Computed properties of MnFe2Pt2Ni5 (P4mm)

The starting structure is that of NiFe (P4/mmm), with 2/5 of the Fe replaced by Pt and 1/5 of the Fe replaced by Mn in one ordered arrangement.

How was it computed?
VASP relaxed the cell in PBEsol, with PBE PAW potentials (Mn_pv, Fe, Ni, Pt), a 500 eV cutoff, Gaussian smearing of 0.1 eV. That geometry also served for revTPSS (VASP). A copy was also relaxed with the machine-learned potential PET-OMat-S.

Computing times, on virtual CPUs of a shared Intel Xeon server
Method | k-points | One run
PBEsol (VASP) | 11×11×2 | 2.8 min on 6 CPUs
revTPSS (VASP) | 11×11×2 | 34 min on 6 CPUs
PET-OMat-S | n/a | under 1 s on 1 CPU
One run is the wall time to compute the 10-atom cell from scratch, at fixed geometry with those k-points, plus any analysis of its bands, orbitals and charges, which differs between methods.

The formation energy's elemental references include antiferromagnetic fcc Mn. Bulk MnFe2Pt2Ni5 was computed with parallel spins. At its relaxed geometry under PBEsol, one antiparallel start ends within 15 meV per magnetic atom, so the true order is left open. The k-mesh alone can make changes of about 3% in the density of states, so its trend here is hardly resolved.

Where are the atoms?
data_MnFe2Pt2Ni5
_symmetry_space_group_name_H-M 'P4mm'
_symmetry_Int_Tables_number 99
_cell_length_a 2.616
_cell_length_b 2.616
_cell_length_c 17.341
_cell_angle_alpha 90
_cell_angle_beta 90
_cell_angle_gamma 90
loop_
_atom_site_label
_atom_site_fract_x
_atom_site_fract_y
_atom_site_fract_z
Mn1 0 0 0.7952
Fe1 0 0 0.2005
Fe2 0 0 0.6033
Ni1 0.5 0.5 0.1064
Ni2 0.5 0.5 0.2947
Ni3 0.5 0.5 0.5097
Ni4 0.5 0.5 0.6978
Ni5 0.5 0.5 0.8914
Pt1 0 0 0.999
Pt2 0 0 0.4021

What is known of its stability?
At 0 K, PET-OMat-S finds no imaginary vibration at the zone centre.

What does the calculation predict?
Formation energy (eV/atom): PBEsol gives −0.019, PET-OMat-S gives −0.064
Spin moment per atom (μB): PBEsol gives 1.20, revTPSS gives 1.27
Volume per atom (Å³): PBEsol gives 11.86, PET-OMat-S gives 12.34
Bulk modulus (GPa): PET-OMat-S gives 183

It has no band gap in PBEsol.